Relaxed structures: MgIn2Se4

One point defect at a time was put into MgIn2Se4: Mg vacancy; In-on-Mg antisite; O interstitial. The perfect cell has 28 atoms. Its lattice was held, and the atoms relaxed.

A neutral Mg vacancy in MgIn2Se4 (P-42m), 28-atom cell, spin-polarized, relaxed in r2SCAN:
{"group": "I-42m", "cell": {"a": 11.641, "c": 11.867}, "sites": [["In", "16j", 0.0026, 0.2476, 0.7427], ["Mg", "2b", 0, 0, 0.5], ["Mg", "4c", 0, 0.5, 0], ["Se", "8i", 0.0952, 0.0952, 0.1269], ["Se", "8i", 0.1401, 0.1401, 0.6038], ["Se", "16j", 0.131, 0.3646, 0.8828]]}

A neutral Mg vacancy in MgIn2Se4 (P-42m), 28-atom cell, spin-polarized, relaxed in PBEsol:
{"group": "I-42m", "cell": {"a": 11.546, "c": 11.686}, "sites": [["In", "16j", 0.0029, 0.2472, 0.742], ["Mg", "2b", 0, 0, 0.5], ["Mg", "4c", 0, 0.5, 0], ["Se", "8i", 0.0931, 0.0931, 0.1248], ["Se", "8i", 0.1432, 0.1432, 0.5999], ["Se", "16j", 0.1338, 0.3616, 0.8853]]}

A neutral In-on-Mg antisite in MgIn2Se4 (P-42m), 28-atom cell, relaxed in r2SCAN:
{"group": "I-42m", "cell": {"a": 11.641, "c": 11.867}, "sites": [["In", "2a", 0, 0, 0], ["In", "16j", 0.0018, 0.2526, 0.7481], ["Mg", "2b", 0, 0, 0.5], ["Mg", "4c", 0, 0.5, 0], ["Se", "8i", 0.1334, 0.1334, 0.6147], ["Se", "8i", 0.1357, 0.1357, 0.116], ["Se", "16j", 0.1334, 0.3661, 0.8862]]}

A neutral In-on-Mg antisite in MgIn2Se4 (P-42m), 28-atom cell, relaxed in PBEsol:
{"group": "I-42m", "cell": {"a": 11.546, "c": 11.686}, "sites": [["In", "2a", 0, 0, 0], ["In", "16j", 0.0017, 0.2526, 0.7483], ["Mg", "2b", 0, 0, 0.5], ["Mg", "4c", 0, 0.5, 0], ["Se", "8i", 0.1366, 0.1366, 0.6117], ["Se", "8i", 0.1383, 0.1383, 0.1127], ["Se", "16j", 0.1365, 0.3633, 0.8891]]}

A neutral O interstitial in MgIn2Se4 (P-42m), 28-atom cell, relaxed in r2SCAN:
29
Lattice="-5.8203 -5.8203 -5.9336 5.8203 -5.8203 -5.9336 -5.8203 -5.8203 5.9336" pbc="T T T"
In -2.848 -11.664 -8.945
Se -4.256 -13.171 -7.357
Se -1.563 -10.039 -7.368
Se -4.167 -7.379 -7.387
Se 1.54 -7.401 -7.378
Mg -5.689 -5.87 -5.951
Mg -0.055 -5.938 -5.957
Se -4.261 -15.727 -4.726
Se -4.217 -10.14 -4.59
Se 1.565 -9.969 -4.594
Se -7.159 -7.385 -4.466
Se -1.669 -7.32 -4.445
In -5.866 -14.513 -3.065
In -2.813 -5.433 -3.062
In -2.841 -11.724 -3.045
In -5.737 -8.9 -2.881
In -0.037 -8.732 -2.949
O -4.331 -6.045 -1.729
Se -7.404 -10.169 -1.359
Se -1.49 -10.221 -1.385
Se -1.398 -4.075 -1.41
Se -4.146 -7.802 -1.116
Mg -5.614 -5.7 -0.241
Mg 0.04 -5.773 -0.08
Se -7.206 -7.273 1.23
Se -4.249 -10.195 1.263
Se -1.556 -7.293 1.268
In -5.686 -8.654 2.813
In -2.924 -5.767 2.876

A neutral O interstitial in MgIn2Se4 (P-42m), 28-atom cell, relaxed in PBEsol:
29
Lattice="-5.7732 -5.7732 -5.843 5.7732 -5.7732 -5.843 -5.7732 -5.7732 5.843" pbc="T T T"
In -2.813 -11.555 -8.837
Se -4.094 -7.365 -7.26
Se -4.18 -13.07 -7.224
Se -1.582 -9.92 -7.237
Se 1.556 -7.37 -7.228
Mg -0.08 -5.901 -5.871
Mg -5.616 -5.834 -5.853
Se -4.184 -15.559 -4.695
Se 1.583 -9.849 -4.562
Se -4.159 -10.011 -4.533
Se -7.109 -7.369 -4.417
Se -1.693 -7.307 -4.391
In -5.807 -14.391 -3.026
In -2.82 -11.618 -2.989
In -2.784 -5.394 -3.019
In -0.024 -8.664 -2.894
In -5.69 -8.844 -2.787
O -4.296 -6.042 -1.709
Se -1.417 -3.997 -1.363
Se -7.411 -10.065 -1.296
Se -1.489 -10.119 -1.319
Se -4.1 -7.782 -1.006
Mg -5.582 -5.649 -0.239
Mg 0.044 -5.708 -0.085
Se -4.203 -10.074 1.176
Se -1.564 -7.263 1.203
Se -7.19 -7.227 1.171
In -5.651 -8.574 2.753
In -2.906 -5.726 2.815
